Relaxed structures: TaNbP4

A uniaxial stress strained TaNbP4 along [100]. Positive strain is tensile. Indices refer to the conventional cell of the ordered crystal (Cm). The atoms and the rest of the lattice relaxed, so that the only stress is the imposed one.

TaNbP4 (Cm), -0.75% uniaxial strain along [100], relaxed in PBE (GPAW):
{"group": "Cm", "cell": {"a": 8.833, "b": 3.29, "c": 7.554, "beta": 118.91}, "sites": [["Nb", "2a", 0.1595, 0, 0.2], ["P", "2a", 0.097, 0.5, 0.9], ["P", "2a", 0.1344, 0, 0.5259], ["P", "2a", 0.3658, 0.5, 0.4742], ["P", "2a", 0.4031, 0, 0.1003], ["Ta", "2a", 0.3402, 0.5, 0.7997]]}

TaNbP4 (Cm), +0.75% uniaxial strain along [100], relaxed in PBE (GPAW):
{"group": "Cm", "cell": {"a": 8.967, "b": 3.284, "c": 7.55, "beta": 119.37}, "sites": [["Nb", "2a", 0.1601, 0, 0.2001], ["P", "2a", 0.096, 0.5, 0.8983], ["P", "2a", 0.1332, 0, 0.5255], ["P", "2a", 0.3669, 0.5, 0.4746], ["P", "2a", 0.4042, 0, 0.1019], ["Ta", "2a", 0.3396, 0.5, 0.7995]]}

TaNbP4 (Cm), +1.5% uniaxial strain along [100], relaxed in PBE (GPAW):
{"group": "Cm", "cell": {"a": 9.033, "b": 3.283, "c": 7.549, "beta": 119.58}, "sites": [["Nb", "2a", 0.1604, 0, 0.2003], ["P", "2a", 0.0953, 0.5, 0.8976], ["P", "2a", 0.1327, 0, 0.5254], ["P", "2a", 0.3675, 0.5, 0.4748], ["P", "2a", 0.4049, 0, 0.1026], ["Ta", "2a", 0.3392, 0.5, 0.7994]]}

TaNbP4 (Cm), +1.5% uniaxial strain along [100], other dimensions held, relaxed in PBE (GPAW):
{"group": "Cm", "cell": {"a": 9.033, "b": 3.287, "c": 7.58, "beta": 119.51}, "sites": [["Nb", "2a", 0.1602, 0, 0.2003], ["P", "2a", 0.0958, 0.5, 0.8985], ["P", "2a", 0.1329, 0, 0.5255], ["P", "2a", 0.3673, 0.5, 0.4748], ["P", "2a", 0.4044, 0, 0.1016], ["Ta", "2a", 0.3394, 0.5, 0.7994]]}
